Relaxed structures: PbO

Biaxial strain was applied to PbO in the (001) plane. Positive strain is tensile. The atoms and the rest of the lattice relaxed, so that the only stress is the imposed one.

PbO (Imm2), relaxed in r2SCAN (VASP):
{"group": "Imm2", "cell": {"a": 3.572, "b": 13.866, "c": 4.843}, "sites": [["O", "2b", 0, 0.5, 0.2263], ["O", "4d", 0, 0.1666, 0.813], ["Pb", "2a", 0, 0, 0.0063], ["Pb", "4d", 0, 0.3439, 0.0202]]}

PbO (Imm2), relaxed in PBEsol (Quantum ESPRESSO):
{"group": "Imm2", "cell": {"a": 3.586, "b": 13.753, "c": 4.668}, "sites": [["O", "2b", 0, 0.5, 0.7702], ["O", "4d", 0, 0.1693, 0.1837], ["Pb", "2a", 0, 0, 0.9828], ["Pb", "4d", 0, 0.343, 0.9903]]}

PbO (Imm2), relaxed in TPSS (VASP):
{"group": "Imm2", "cell": {"a": 3.598, "b": 13.851, "c": 4.708}, "sites": [["O", "2b", 0, 0.5, 0.7775], ["O", "4d", 0, 0.1678, 0.1807], ["Pb", "2a", 0, 0, 0.9885], ["Pb", "4d", 0, 0.343, 0.9868]]}

PbO (Imm2), -0.8% biaxial strain in the (001) plane, relaxed in r2SCAN (VASP):
{"group": "Imm2", "cell": {"a": 3.543, "b": 13.756, "c": 4.903}, "sites": [["O", "2b", 0, 0.5, 0.2284], ["O", "4d", 0, 0.1676, 0.8119], ["Pb", "2a", 0, 0, 0.0063], ["Pb", "4d", 0, 0.3438, 0.0202]]}

PbO (Imm2), -0.8% biaxial strain in the (001) plane, relaxed in PBEsol (Quantum ESPRESSO):
{"group": "Imm2", "cell": {"a": 3.557, "b": 13.644, "c": 4.738}, "sites": [["O", "2b", 0, 0.5, 0.2321], ["O", "4d", 0, 0.1699, 0.8146], ["Pb", "2a", 0, 0, 0.017], ["Pb", "4d", 0, 0.3432, 0.0104]]}

PbO (Imm2), -0.8% biaxial strain in the (001) plane, relaxed in TPSS (VASP):
{"group": "Imm2", "cell": {"a": 3.569, "b": 13.739, "c": 4.784}, "sites": [["O", "2b", 0, 0.5, 0.7753], ["O", "4d", 0, 0.1685, 0.1824], ["Pb", "2a", 0, 0, 0.9891], ["Pb", "4d", 0, 0.3431, 0.9859]]}

PbO (Imm2), +0.8% biaxial strain in the (001) plane, relaxed in r2SCAN (VASP):
{"group": "Imm2", "cell": {"a": 3.601, "b": 13.978, "c": 4.785}, "sites": [["O", "2b", 0, 0.5, 0.7759], ["O", "4d", 0, 0.1654, 0.1859], ["Pb", "2a", 0, 0, 0.9939], ["Pb", "4d", 0, 0.344, 0.9797]]}

PbO (Imm2), +0.8% biaxial strain in the (001) plane, relaxed in PBEsol (Quantum ESPRESSO):
{"group": "Imm2", "cell": {"a": 3.614, "b": 13.864, "c": 4.595}, "sites": [["O", "2b", 0, 0.5, 0.2273], ["O", "4d", 0, 0.1687, 0.8182], ["Pb", "2a", 0, 0, 0.0174], ["Pb", "4d", 0, 0.3428, 0.0089]]}

PbO (Imm2), +0.8% biaxial strain in the (001) plane, relaxed in TPSS (VASP):
{"group": "Imm2", "cell": {"a": 3.626, "b": 13.961, "c": 4.632}, "sites": [["O", "2b", 0, 0.5, 0.2201], ["O", "4d", 0, 0.1672, 0.8211], ["Pb", "2a", 0, 0, 0.012], ["Pb", "4d", 0, 0.3428, 0.0124]]}

PbO (Imm2), +1.6% biaxial strain in the (001) plane, relaxed in r2SCAN (VASP) (doubtful: two programs disagree under PBEsol):
{"group": "Imm2", "cell": {"a": 3.629, "b": 14.089, "c": 4.728}, "sites": [["O", "2b", 0, 0.5, 0.2218], ["O", "4d", 0, 0.1642, 0.8151], ["Pb", "2a", 0, 0, 0.0059], ["Pb", "4d", 0, 0.3442, 0.0206]]}

PbO (Imm2), +1.6% biaxial strain in the (001) plane, relaxed in PBEsol (Quantum ESPRESSO) (doubtful: two programs disagree under PBEsol):
{"group": "Imm2", "cell": {"a": 3.643, "b": 13.974, "c": 4.521}, "sites": [["O", "2b", 0, 0.5, 0.2246], ["O", "4d", 0, 0.1682, 0.8203], ["Pb", "2a", 0, 0, 0.0177], ["Pb", "4d", 0, 0.3425, 0.0081]]}

PbO (Imm2), +1.6% biaxial strain in the (001) plane, relaxed in TPSS (VASP):
{"group": "Imm2", "cell": {"a": 3.655, "b": 14.072, "c": 4.553}, "sites": [["O", "2b", 0, 0.5, 0.2175], ["O", "4d", 0, 0.1667, 0.8231], ["Pb", "2a", 0, 0, 0.0127], ["Pb", "4d", 0, 0.3426, 0.0113]]}

PbO (Imm2), +1.6% biaxial strain in the (001) plane, other dimensions held, relaxed in r2SCAN (VASP) (doubtful: two programs disagree under PBEsol):
{"group": "Imm2", "cell": {"a": 3.629, "b": 14.089, "c": 4.843}, "sites": [["O", "2b", 0, 0.5, 0.2219], ["O", "4d", 0, 0.163, 0.8121], ["Pb", "2a", 0, 0, 0.0009], ["Pb", "4d", 0, 0.3449, 0.026]]}

PbO (Imm2), +1.6% biaxial strain in the (001) plane, other dimensions held, relaxed in PBEsol (Quantum ESPRESSO) (doubtful: two programs disagree under PBEsol):
{"group": "Imm2", "cell": {"a": 3.643, "b": 13.974, "c": 4.667}, "sites": [["O", "2b", 0, 0.5, 0.7751], ["O", "4d", 0, 0.1673, 0.1835], ["Pb", "2a", 0, 0, 0.9897], ["Pb", "4d", 0, 0.3431, 0.9846]]}

PbO (Imm2), +1.6% biaxial strain in the (001) plane, other dimensions held, relaxed in TPSS (VASP):
{"group": "Imm2", "cell": {"a": 3.655, "b": 14.072, "c": 4.709}, "sites": [["O", "2b", 0, 0.5, 0.7818], ["O", "4d", 0, 0.1654, 0.1813], ["Pb", "2a", 0, 0, 0.9949], ["Pb", "4d", 0, 0.3435, 0.9809]]}
